Relaxed structures: Ca2GeS4

Films of Ca2GeS4 with (001) faces were cut to different thicknesses. Each has the bulk's composition, and bare surfaces. Indices refer to the conventional cell of the ordered crystal (Fddd). The in-plane lattice was held at the bulk's, and all atoms relaxed.

Ca2GeS4 (Fddd), relaxed in r2SCAN+D3(BJ):
{"group": "Fddd", "origin": 2, "cell": {"a": 7.526, "b": 12.158, "c": 15.042}, "sites": [["Ca", "16f", 0.125, 0.3223, 0.125], ["Ge", "8b", 0.125, 0.125, 0.625], ["S", "32h", 0.0417, 0.2592, 0.9514]]}

The (001) surface of Ca2GeS4 (Fddd), 3.8 Å film, relaxed in HSE06:
7
Lattice="7.205 -0.0028 0 -3.2119 6.4495 0 0 0 15.3022" pbc="T T F"
S -0.506 1.905 6.593
S 4.499 4.542 6.593
Ge 0 0 7.651
Ca 4.139 1.896 7.651
Ca -0.146 4.55 7.651
S 1.931 0.395 8.709
S 2.062 6.051 8.709

The (001) surface of Ca2GeS4 (Fddd), 3.8 Å film, relaxed in PBEsol:
7
Lattice="7.1212 0 0 -3.172 6.3757 0 0 0 15.3022" pbc="T T F"
S -0.512 1.905 6.585
S 4.461 4.471 6.585
Ge 0 0 7.651
Ca 4.079 1.884 7.651
Ca -0.13 4.491 7.651
S 1.933 0.39 8.717
S 2.016 5.986 8.717

The (001) surface of Ca2GeS4 (Fddd), 3.8 Å film, relaxed in r2SCAN:
7
Lattice="7.1958 -0.0006 0 -3.2058 6.4423 0 0 0 15.3022" pbc="T T F"
S -0.503 1.905 6.588
S 4.493 4.537 6.588
Ge 0 0 7.651
Ca 4.131 1.898 7.651
Ca -0.141 4.544 7.651
S 1.929 0.398 8.714
S 2.061 6.044 8.714

The (001) surface of Ca2GeS4 (Fddd), 3.8 Å film, relaxed in r2SCAN+D3(BJ):
7
Lattice="7.1494 -0.002 0 -3.1864 6.4 0 0 0 15.3022" pbc="T T F"
S -0.498 1.892 6.574
S 4.461 4.506 6.574
Ge 0 0 7.651
Ca 4.095 1.89 7.651
Ca -0.132 4.508 7.651
S 1.916 0.397 8.728
S 2.047 6.001 8.728

The (001) surface of Ca2GeS4 (Fddd), 7.5 Å film, relaxed in HSE06:
14
Lattice="7.205 -0.0028 0 -3.2119 6.4495 0 0 0 19.0527" pbc="T T F"
S -0.565 1.877 6.449
S 4.558 4.569 6.449
Ge 0 0 7.46
Ca 4.155 2.02 7.783
Ca -0.162 4.426 7.783
S 1.866 0.406 8.645
S 2.127 6.041 8.645
S 3.733 2.816 10.408
S 0.26 3.631 10.408
Ca 1.444 1.202 11.27
Ca 2.549 5.245 11.27
Ge -1.606 3.225 11.593
S 6.164 1.345 12.604
S -2.171 5.102 12.604

The (001) surface of Ca2GeS4 (Fddd), 7.5 Å film, relaxed in PBEsol:
14
Lattice="7.1212 0 0 -3.172 6.3757 0 0 0 19.0527" pbc="T T F"
S -0.569 1.883 6.461
S 4.518 4.493 6.461
Ge 0 0 7.474
Ca 4.095 2.005 7.794
Ca -0.146 4.371 7.794
S 1.869 0.399 8.665
S 2.08 5.977 8.665
S 3.666 2.789 10.388
S 0.283 3.587 10.388
Ca 1.44 1.183 11.258
Ca 2.509 5.193 11.258
Ge -1.586 3.188 11.578
S 6.104 1.305 12.591
S -2.155 5.071 12.591

The (001) surface of Ca2GeS4 (Fddd), 7.5 Å film, relaxed in r2SCAN:
14
Lattice="7.1958 -0.0006 0 -3.2058 6.4423 0 0 0 19.0527" pbc="T T F"
S -0.555 1.878 6.452
S 4.545 4.564 6.452
Ge 0 0 7.468
Ca 4.145 2.019 7.778
Ca -0.155 4.422 7.778
S 1.867 0.401 8.656
S 2.123 6.04 8.656
S 3.726 2.819 10.397
S 0.264 3.623 10.397
Ca 1.448 1.201 11.275
Ca 2.542 5.241 11.275
Ge -1.603 3.221 11.584
S 6.148 1.343 12.601
S -2.158 5.099 12.601

The (001) surface of Ca2GeS4 (Fddd), 7.5 Å film, relaxed in r2SCAN+D3(BJ):
14
Lattice="7.1494 -0.002 0 -3.1864 6.4 0 0 0 19.0527" pbc="T T F"
S -0.546 1.87 6.447
S 4.509 4.528 6.447
Ge 0 0 7.475
Ca 4.109 2.009 7.773
Ca -0.146 4.389 7.773
S 1.858 0.394 8.667
S 2.105 6.004 8.667
S 3.698 2.804 10.386
S 0.265 3.594 10.386
Ca 1.448 1.189 11.28
Ca 2.515 5.209 11.28
Ge -1.593 3.2 11.578
S 6.102 1.328 12.606
S -2.139 5.07 12.606

The (001) surface of Ca2GeS4 (Fddd), 11.3 Å film, relaxed in r2SCAN+D3(BJ):
21
Lattice="7.1494 -0.002 0 -3.1864 6.4 0 0 0 22.8032" pbc="T T F"
S -0.517 1.853 6.469
S 4.48 4.545 6.469
Ge 0 0 7.553
Ca 4.11 1.986 7.712
Ca -0.147 4.412 7.712
S 1.871 0.367 8.73
S 2.092 6.031 8.73
S 3.691 2.874 10.275
S 0.272 3.524 10.275
Ca 1.567 1.242 11.402
Ge -1.593 3.2 11.402
Ca 2.396 5.156 11.402
S 6.097 1.384 12.529
S -2.134 5.014 12.529
S 2.486 1.361 14.074
S 1.477 5.037 14.074
Ca 5.115 1.363 15.091
Ca -1.152 5.035 15.091
Ge 1.982 3.199 15.251
S 0.092 2.836 16.334
S 3.871 3.562 16.334
